Relaxed structures: WO3

The crystal structure of WO3 was changed from P21/c to P4/nmm or P4/ncc. The composition was held, and the atoms and the lattice relaxed within each structure's symmetry.

WO3 (P4/nmm), relaxed in BLYP (SIESTA):
{"group": "P4/nmm", "origin": 2, "cell": {"a": 5.4, "c": 4.048}, "sites": [["O", "2c", 0.25, 0.25, 0.5057], ["O", "4d", 0, 0, 0], ["W", "2c", 0.25, 0.25, 0.067]]}

WO3 (P4/ncc), relaxed in BLYP (SIESTA):
{"group": "P4/ncc", "origin": 2, "cell": {"a": 5.373, "c": 8.113}, "sites": [["O", "4c", 0.25, 0.25, 0.497], ["O", "8f", 0.0245, 0.5245, 0.25], ["W", "4c", 0.25, 0.25, 0.2157]]}
